Relaxed structures: LiTaO3

In LiTaO3, every Li atom was replaced by Na or K. Each began in the structure of LiTaO3, and the atoms and the lattice relaxed within its symmetry.

NaTaO3 (Cmcm), relaxed in PBE (VASP):
{"group": "Cmcm", "cell": {"a": 7.182, "b": 8.342, "c": 5.734}, "sites": [["Na", "4b", 0, 0.5, 0], ["O", "4c", 0, 0.2858, 0.75], ["O", "8e", 0.1759, 0, 0], ["Ta", "4c", 0, 0.0701, 0.75]]}

KTaO3 (Cmcm), unstable to distortion according to a learned potential, relaxed in PBE (VASP):
{"group": "Cmcm", "cell": {"a": 7.814, "b": 9.063, "c": 5.816}, "sites": [["K", "4b", 0, 0.5, 0], ["O", "4c", 0, 0.2602, 0.75], ["O", "8e", 0.1617, 0, 0], ["Ta", "4c", 0, 0.062, 0.75]]}
